Relaxed structures: Nb2W

In Nb2W, every Nb atom was replaced by V or Ge. Each began in the structure of Nb2W, and the atoms and the lattice relaxed within its symmetry.

Nb2W (I4/mmm), relaxed in TM (VASP):
{"group": "I4/mmm", "cell": {"a": 3.237, "c": 9.773}, "sites": [["Nb", "4e", 0, 0, 0.3375], ["W", "2a", 0, 0, 0]]}

Nb2W (I4/mmm), relaxed in r2SCAN+rVV10 (VASP):
{"group": "I4/mmm", "cell": {"a": 3.239, "c": 9.786}, "sites": [["Nb", "4e", 0, 0, 0.3378], ["W", "2a", 0, 0, 0]]}

Nb2W (I4/mmm), relaxed in HSE06 (our DFT code):
{"group": "I4/mmm", "cell": {"a": 3.228, "c": 9.805}, "sites": [["Nb", "4e", 0, 0, 0.3385], ["W", "2a", 0, 0, 0]]}

Nb2W (I4/mmm), relaxed in HISS (our DFT code):
{"group": "I4/mmm", "cell": {"a": 3.228, "c": 9.826}, "sites": [["Nb", "4e", 0, 0, 0.3396], ["W", "2a", 0, 0, 0]]}

Nb2W (I4/mmm), relaxed in rev-vdW-DF2 (CP2K):
{"group": "I4/mmm", "cell": {"a": 3.245, "c": 9.807}, "sites": [["Nb", "4e", 0, 0, 0.3374], ["W", "2a", 0, 0, 0]]}

V2W (I4/mmm), relaxed in LDA (Quantum ESPRESSO):
{"group": "I4/mmm", "cell": {"a": 3.0, "c": 8.96}, "sites": [["V", "4e", 0, 0, 0.3314], ["W", "2a", 0, 0, 0]]}

V2W (I4/mmm), relaxed in TM (VASP):
{"group": "I4/mmm", "cell": {"a": 3.046, "c": 9.109}, "sites": [["V", "4e", 0, 0, 0.3316], ["W", "2a", 0, 0, 0]]}

V2W (I4/mmm), relaxed in HISS (our DFT code):
{"group": "I4/mmm", "cell": {"a": 3.022, "c": 9.065}, "sites": [["V", "4e", 0, 0, 0.3306], ["W", "2a", 0, 0, 0]]}

V2W (I4/mmm), relaxed in rev-vdW-DF2 (CP2K):
{"group": "I4/mmm", "cell": {"a": 3.045, "c": 9.1}, "sites": [["V", "4e", 0, 0, 0.3316], ["W", "2a", 0, 0, 0]]}

V2W (I4/mmm), held on the lattice of Nb2W, relaxed in r2SCAN (our DFT code):
{"group": "I4/mmm", "cell": {"a": 3.244, "c": 9.814}, "sites": [["V", "4e", 0, 0, 0.3401], ["W", "2a", 0, 0, 0]]}

V2W (I4/mmm), held on the lattice of Nb2W, relaxed in PBEsol (our DFT code):
{"group": "I4/mmm", "cell": {"a": 3.221, "c": 9.716}, "sites": [["V", "4e", 0, 0, 0.3393], ["W", "2a", 0, 0, 0]]}

V2W (I4/mmm), held on the lattice of Nb2W, relaxed in LDA (Quantum ESPRESSO):
{"group": "I4/mmm", "cell": {"a": 3.198, "c": 9.657}, "sites": [["V", "4e", 0, 0, 0.3389], ["W", "2a", 0, 0, 0]]}

V2W (I4/mmm), held on the lattice of Nb2W, relaxed in TM (VASP):
{"group": "I4/mmm", "cell": {"a": 3.237, "c": 9.773}, "sites": [["V", "4e", 0, 0, 0.3383], ["W", "2a", 0, 0, 0]]}

V2W (I4/mmm), held on the lattice of Nb2W, relaxed in r2SCAN+rVV10 (VASP):
{"group": "I4/mmm", "cell": {"a": 3.239, "c": 9.786}, "sites": [["V", "4e", 0, 0, 0.3396], ["W", "2a", 0, 0, 0]]}

V2W (I4/mmm), held on the lattice of Nb2W, relaxed in HSE06 (our DFT code):
{"group": "I4/mmm", "cell": {"a": 3.228, "c": 9.805}, "sites": [["V", "4e", 0, 0, 0.3393], ["W", "2a", 0, 0, 0]]}

V2W (I4/mmm), held on the lattice of Nb2W, relaxed in HISS (our DFT code):
{"group": "I4/mmm", "cell": {"a": 3.229, "c": 9.823}, "sites": [["V", "4e", 0, 0, 0.3378], ["W", "2a", 0, 0, 0]]}

V2W (I4/mmm), held on the lattice of Nb2W, relaxed in rev-vdW-DF2 (CP2K):
{"group": "I4/mmm", "cell": {"a": 3.245, "c": 9.807}, "sites": [["V", "4e", 0, 0, 0.3388], ["W", "2a", 0, 0, 0]]}
